Relaxed structures: Ba2YPdO6

In Ba2YPdO6, one Y atom in 4 was replaced by Sc, Zr or La. All runs used one cell of 40 atoms, in which the atoms and the lattice relaxed.

Ba2YPdO6 (Fm-3m), relaxed in HSE06:
{"group": "Fm-3m", "cell": {"a": 8.315}, "sites": [["Ba", "8c", 0.25, 0.25, 0.25], ["O", "24e", 0, 0, 0.2644], ["Pd", "4b", 0, 0, 0.5], ["Y", "4a", 0, 0, 0]]}

Ba2YPdO6 (Fm-3m), relaxed in HSE03:
{"group": "Fm-3m", "cell": {"a": 8.319}, "sites": [["Ba", "8c", 0.25, 0.25, 0.25], ["O", "24e", 0, 0, 0.2643], ["Pd", "4b", 0, 0, 0.5], ["Y", "4a", 0, 0, 0]]}

Sc substituting for Y in Ba2YPdO6 (Fm-3m), 1 in 4, relaxed in r2SCAN:
{"group": "Pm-3m", "cell": {"a": 8.3}, "sites": [["Ba", "8g", 0.2471, 0.2471, 0.2471], ["O", "6e", 0, 0, 0.2558], ["O", "6f", 0.2636, 0.5, 0.5], ["O", "12h", 0, 0.2362, 0.5], ["Pd", "1b", 0.5, 0.5, 0.5], ["Pd", "3d", 0, 0, 0.5], ["Sc", "1a", 0, 0, 0], ["Y", "3c", 0, 0.5, 0.5]]}

Sc substituting for Y in Ba2YPdO6 (Fm-3m), 1 in 4, relaxed in PBEsol:
{"group": "Pm-3m", "cell": {"a": 8.239}, "sites": [["Ba", "8g", 0.2471, 0.2471, 0.2471], ["O", "6e", 0, 0, 0.2557], ["O", "6f", 0.2633, 0.5, 0.5], ["O", "12h", 0, 0.2365, 0.5], ["Pd", "1b", 0.5, 0.5, 0.5], ["Pd", "3d", 0, 0, 0.5], ["Sc", "1a", 0, 0, 0], ["Y", "3c", 0, 0.5, 0.5]]}

Sc substituting for Y in Ba2YPdO6 (Fm-3m), 1 in 4, relaxed in r2SCAN+SOC:
{"group": "Pm-3m", "cell": {"a": 8.298}, "sites": [["Ba", "8g", 0.2472, 0.2472, 0.2472], ["O", "6e", 0, 0, 0.2559], ["O", "6f", 0.2637, 0.5, 0.5], ["O", "12h", 0, 0.2361, 0.5], ["Pd", "1b", 0.5, 0.5, 0.5], ["Pd", "3d", 0, 0, 0.5], ["Sc", "1a", 0, 0, 0], ["Y", "3c", 0, 0.5, 0.5]]}

Sc substituting for Y in Ba2YPdO6 (Fm-3m), 1 in 4, relaxed in HSE06:
{"group": "Pm-3m", "cell": {"a": 8.268}, "sites": [["Ba", "8g", 0.2445, 0.2445, 0.2445], ["O", "6e", 0, 0, 0.2558], ["O", "6f", 0.2636, 0.5, 0.5], ["O", "12h", 0, 0.2343, 0.5], ["Pd", "1b", 0.5, 0.5, 0.5], ["Pd", "3d", 0, 0, 0.5], ["Sc", "1a", 0, 0, 0], ["Y", "3c", 0, 0.5, 0.5]]}

Zr substituting for Y in Ba2YPdO6 (Fm-3m), 1 in 4, relaxed in r2SCAN:
{"group": "Pm-3m", "cell": {"a": 8.308}, "sites": [["Ba", "8g", 0.2499, 0.2499, 0.2499], ["O", "6e", 0, 0, 0.2534], ["O", "6f", 0.2632, 0.5, 0.5], ["O", "12h", 0, 0.2363, 0.5], ["Pd", "1b", 0.5, 0.5, 0.5], ["Pd", "3d", 0, 0, 0.5], ["Y", "3c", 0, 0.5, 0.5], ["Zr", "1a", 0, 0, 0]]}

Zr substituting for Y in Ba2YPdO6 (Fm-3m), 1 in 4, relaxed in PBEsol:
{"group": "Pm-3m", "cell": {"a": 8.248}, "sites": [["Ba", "8g", 0.2501, 0.2501, 0.2501], ["O", "6e", 0, 0, 0.2538], ["O", "6f", 0.2629, 0.5, 0.5], ["O", "12h", 0, 0.2366, 0.5], ["Pd", "1b", 0.5, 0.5, 0.5], ["Pd", "3d", 0, 0, 0.5], ["Y", "3c", 0, 0.5, 0.5], ["Zr", "1a", 0, 0, 0]]}

Zr substituting for Y in Ba2YPdO6 (Fm-3m), 1 in 4, relaxed in r2SCAN+SOC:
{"group": "Pm-3m", "cell": {"a": 8.307}, "sites": [["Ba", "8g", 0.2501, 0.2501, 0.2501], ["O", "6e", 0, 0, 0.2535], ["O", "6f", 0.2632, 0.5, 0.5], ["O", "12h", 0, 0.2362, 0.5], ["Pd", "1b", 0.5, 0.5, 0.5], ["Pd", "3d", 0, 0, 0.5], ["Y", "3c", 0, 0.5, 0.5], ["Zr", "1a", 0, 0, 0]]}

Zr substituting for Y in Ba2YPdO6 (Fm-3m), 1 in 4, relaxed in HSE06:
{"group": "Pm-3m", "cell": {"a": 8.273}, "sites": [["Ba", "8g", 0.2491, 0.2491, 0.2491], ["O", "6e", 0, 0, 0.2539], ["O", "6f", 0.2635, 0.5, 0.5], ["O", "12h", 0, 0.235, 0.5], ["Pd", "1b", 0.5, 0.5, 0.5], ["Pd", "3d", 0, 0, 0.5], ["Y", "3c", 0, 0.5, 0.5], ["Zr", "1a", 0, 0, 0]]}

La substituting for Y in Ba2YPdO6 (Fm-3m), 1 in 4, relaxed in r2SCAN:
{"group": "Pm-3m", "cell": {"a": 8.403}, "sites": [["Ba", "8g", 0.2524, 0.2524, 0.2524], ["La", "1a", 0, 0, 0], ["O", "6e", 0, 0, 0.2704], ["O", "6f", 0.2637, 0.5, 0.5], ["O", "12h", 0, 0.2366, 0.5], ["Pd", "1b", 0.5, 0.5, 0.5], ["Pd", "3d", 0, 0, 0.5], ["Y", "3c", 0, 0.5, 0.5]]}

La substituting for Y in Ba2YPdO6 (Fm-3m), 1 in 4, relaxed in PBEsol:
{"group": "Pm-3m", "cell": {"a": 8.34}, "sites": [["Ba", "8g", 0.2523, 0.2523, 0.2523], ["La", "1a", 0, 0, 0], ["O", "6e", 0, 0, 0.2696], ["O", "6f", 0.2634, 0.5, 0.5], ["O", "12h", 0, 0.2369, 0.5], ["Pd", "1b", 0.5, 0.5, 0.5], ["Pd", "3d", 0, 0, 0.5], ["Y", "3c", 0, 0.5, 0.5]]}

La substituting for Y in Ba2YPdO6 (Fm-3m), 1 in 4, relaxed in r2SCAN+SOC:
{"group": "Pm-3m", "cell": {"a": 8.402}, "sites": [["Ba", "8g", 0.2524, 0.2524, 0.2524], ["La", "1a", 0, 0, 0], ["O", "6e", 0, 0, 0.2704], ["O", "6f", 0.2638, 0.5, 0.5], ["O", "12h", 0, 0.2365, 0.5], ["Pd", "1b", 0.5, 0.5, 0.5], ["Pd", "3d", 0, 0, 0.5], ["Y", "3c", 0, 0.5, 0.5]]}

La substituting for Y in Ba2YPdO6 (Fm-3m), 1 in 4, relaxed in HSE06:
{"group": "Pm-3m", "cell": {"a": 8.372}, "sites": [["Ba", "8g", 0.2545, 0.2545, 0.2545], ["La", "1a", 0, 0, 0], ["O", "6e", 0, 0, 0.2717], ["O", "6f", 0.2639, 0.5, 0.5], ["O", "12h", 0, 0.2358, 0.5], ["Pd", "1b", 0.5, 0.5, 0.5], ["Pd", "3d", 0, 0, 0.5], ["Y", "3c", 0, 0.5, 0.5]]}

La substituting for Y in Ba2YPdO6 (Fm-3m), 1 in 4, relaxed in HSE03:
{"group": "Pm-3m", "cell": {"a": 8.376}, "sites": [["Ba", "8g", 0.2538, 0.2538, 0.2538], ["La", "1a", 0, 0, 0], ["O", "6e", 0, 0, 0.2714], ["O", "6f", 0.2642, 0.5, 0.5], ["O", "12h", 0, 0.2359, 0.5], ["Pd", "1b", 0.5, 0.5, 0.5], ["Pd", "3d", 0, 0, 0.5], ["Y", "3c", 0, 0.5, 0.5]]}
